Relaxed structures: Rb2ThAg2Se4

One point defect at a time was put into Rb2ThAg2Se4: Ag vacancy; Se-on-Ag antisite. The perfect cell has 27 atoms. Its lattice was held, and the atoms relaxed.

Rb2ThAg2Se4 (C2/m), relaxed in r2SCAN+D3(BJ)-ATM:
{"group": "C2/m", "cell": {"a": 15.618, "b": 4.314, "c": 8.162, "beta": 109.77}, "sites": [["Ag", "4i", 0.1833, 0.5, 0.9874], ["Rb", "4i", 0.1358, 0, 0.5699], ["Se", "4i", 0.0132, 0.5, 0.763], ["Se", "4i", 0.1951, 0, 0.1941], ["Th", "2a", 0, 0, 0]]}

A neutral Ag vacancy in Rb2ThAg2Se4 (C2/m), 27-atom cell, relaxed in r2SCAN:
26
Lattice="2.7625 -4.3409 -7.7476 -5.0973 2.1704 -7.7294 7.8598 6.5113 -0.0182" pbc="T T T"
Se 4.638 2.174 -13.689
Rb 2.242 4.394 -12.186
Rb 2.19 0.01 -12.128
Rb 6.088 4.351 -11.055
Se 3.625 2.168 -9.543
Se 3.629 6.518 -9.536
Se 0.189 -0.03 -9.189
Se 8.051 2.192 -9.22
Se 0.203 4.339 -9.219
Ag -2.108 -0.075 -7.792
Ag 5.755 2.248 -7.823
Th 10.571 2.192 -7.763
Ag -2.164 4.34 -7.784
Th 2.711 -0.019 -7.745
Ag 7.688 0.019 -7.732
Ag -0.175 2.15 -7.708
Th 2.792 4.34 -7.732
Se 5.319 0.029 -6.306
Se -2.546 2.149 -6.281
Se 5.273 4.337 -6.273
Se 1.924 -2.17 -5.959
Se 1.874 2.168 -5.94
Rb -0.544 -0.057 -4.427
Rb 3.307 -0.035 -3.357
Rb 3.299 4.359 -3.347
Se 0.869 2.17 -1.81

A neutral Ag vacancy in Rb2ThAg2Se4 (C2/m), 27-atom cell, relaxed in PBEsol:
26
Lattice="2.6763 -4.2797 -7.654 -5.0244 2.1398 -7.6667 7.7008 6.4195 0.0127" pbc="T T T"
Se 4.5 2.141 -13.5
Rb 2.149 4.332 -12.063
Rb 2.103 0.007 -11.991
Rb 5.912 4.294 -10.914
Se 3.506 2.134 -9.457
Se 3.509 6.429 -9.45
Se 0.133 -0.049 -9.073
Se 7.835 2.182 -9.075
Se 0.153 4.276 -9.121
Ag -2.159 -0.047 -7.732
Ag 5.544 2.189 -7.732
Ag -2.183 4.279 -7.731
Th 2.641 -0.015 -7.648
Ag 7.548 0.023 -7.605
Ag -0.156 2.114 -7.609
Th 10.34 2.159 -7.637
Th 2.707 4.278 -7.638
Se 5.204 0.019 -6.208
Se -2.505 2.128 -6.214
Se 5.171 4.276 -6.199
Se 1.862 -2.139 -5.871
Se 1.824 2.139 -5.842
Rb -0.552 -0.052 -4.389
Rb 3.236 -0.044 -3.297
Rb 3.237 4.301 -3.293
Se 0.845 2.14 -1.811

A neutral Ag vacancy in Rb2ThAg2Se4 (C2/m), 27-atom cell, relaxed in r2SCAN+D3(BJ)-ATM:
26
Lattice="2.7442 -4.3143 -7.6872 -5.0649 2.1571 -7.6696 7.8091 6.4714 -0.0176" pbc="T T T"
Se 4.605 2.159 -13.564
Rb 2.228 4.364 -12.08
Rb 2.18 0.009 -12.027
Rb 6.038 4.325 -10.983
Se 3.603 2.154 -9.486
Se 3.608 6.479 -9.479
Se 7.995 2.189 -9.166
Se 0.201 4.311 -9.167
Se 0.184 -0.039 -9.135
Ag 5.717 2.237 -7.763
Ag -2.095 -0.077 -7.731
Th 2.694 -0.019 -7.684
Ag 7.642 0.021 -7.673
Th 10.502 2.179 -7.702
Ag -2.151 4.314 -7.723
Th 2.775 4.313 -7.67
Ag -0.171 2.134 -7.648
Se 5.288 0.029 -6.238
Se -2.527 2.136 -6.213
Se 5.249 4.311 -6.206
Se 1.895 -2.157 -5.901
Se 1.86 2.155 -5.874
Rb -0.538 -0.053 -4.381
Rb 3.284 -0.036 -3.337
Rb 3.275 4.333 -3.325
Se 0.868 2.156 -1.814

A neutral Se-on-Ag antisite in Rb2ThAg2Se4 (C2/m), 27-atom cell, relaxed in r2SCAN:
27
Lattice="2.7625 -4.3409 -7.7476 -5.0973 2.1704 -7.7294 7.8598 6.5113 -0.0182" pbc="T T T"
Se 4.579 2.196 -13.715
Rb 2.106 0.014 -12.218
Rb 2.093 4.311 -12.133
Rb 6.05 4.227 -10.985
Se 3.539 -2.164 -9.596
Se 3.537 2.144 -9.563
Se 3.549 6.532 -9.587
Se 0.124 0.091 -9.405
Se 7.988 2.048 -9.382
Se 0.152 4.368 -9.255
Ag -2.111 -0.147 -7.926
Ag 5.74 2.302 -7.91
Th 2.58 -0.039 -7.796
Ag -0.223 2.161 -7.766
Th 10.463 2.201 -7.811
Ag -2.21 4.348 -7.81
Th 2.705 4.345 -7.783
Ag 7.626 0.009 -7.732
Se 0.749 -2.181 -6.637
Se 5.271 0.114 -6.399
Se -2.568 2.06 -6.408
Se 5.176 4.342 -6.324
Se 1.795 2.152 -5.982
Se 2.927 -2.176 -5.706
Rb -0.684 0.015 -4.413
Rb 3.181 4.33 -3.395
Rb 3.218 0.147 -3.292

A neutral Se-on-Ag antisite in Rb2ThAg2Se4 (C2/m), 27-atom cell, relaxed in PBEsol:
27
Lattice="2.6763 -4.2797 -7.654 -5.0244 2.1398 -7.6667 7.7008 6.4195 0.0127" pbc="T T T"
Se 4.449 2.159 -13.526
Rb 2.018 0.01 -12.076
Rb 2.014 4.251 -12.013
Rb 5.876 4.179 -10.84
Se 3.417 2.108 -9.478
Se 3.429 6.446 -9.5
Se 0.067 0.075 -9.279
Se 7.771 2.033 -9.232
Se 0.106 4.307 -9.16
Ag -2.173 -0.108 -7.86
Ag 5.519 2.235 -7.821
Ag -2.221 4.286 -7.761
Th 2.51 -0.041 -7.694
Ag -0.206 2.134 -7.662
Th 10.231 2.174 -7.681
Th 2.623 4.283 -7.69
Ag 7.487 0.009 -7.598
Se 0.679 -2.151 -6.593
Se 5.147 0.097 -6.289
Se -2.534 2.045 -6.325
Se 5.086 4.28 -6.253
Se 1.75 2.129 -5.886
Se 2.864 -2.144 -5.638
Rb -0.68 0.015 -4.373
Rb 3.12 4.271 -3.344
Rb 3.15 0.128 -3.236
Se 0.763 2.146 -1.848

A neutral Se-on-Ag antisite in Rb2ThAg2Se4 (C2/m), 27-atom cell, relaxed in r2SCAN+D3(BJ)-ATM:
27
Lattice="2.7442 -4.3143 -7.6872 -5.0649 2.1571 -7.6696 7.8091 6.4714 -0.0176" pbc="T T T"
Se 4.55 2.182 -13.588
Rb 2.098 0.013 -12.122
Rb 2.088 4.285 -12.031
Rb 6.008 4.192 -10.914
Se 3.516 2.131 -9.506
Se 3.533 6.492 -9.533
Se 0.118 0.085 -9.353
Se 7.933 2.036 -9.324
Se 0.147 4.345 -9.197
Ag -2.099 -0.153 -7.866
Th 10.397 2.188 -7.751
Ag 5.701 2.293 -7.848
Th 2.56 -0.039 -7.737
Ag 7.578 0.012 -7.662
Ag -0.222 2.146 -7.707
Ag -2.201 4.322 -7.747
Th 2.688 4.32 -7.722
Se 0.728 -2.171 -6.588
Se 5.235 0.118 -6.328
Se -2.55 2.043 -6.338
Se 5.145 4.315 -6.251
Se 1.78 2.141 -5.92
Se 2.901 -2.161 -5.649
Rb -0.665 0.015 -4.372
Rb 3.155 4.301 -3.372
Rb 3.198 0.156 -3.276
Se 0.775 2.165 -1.852
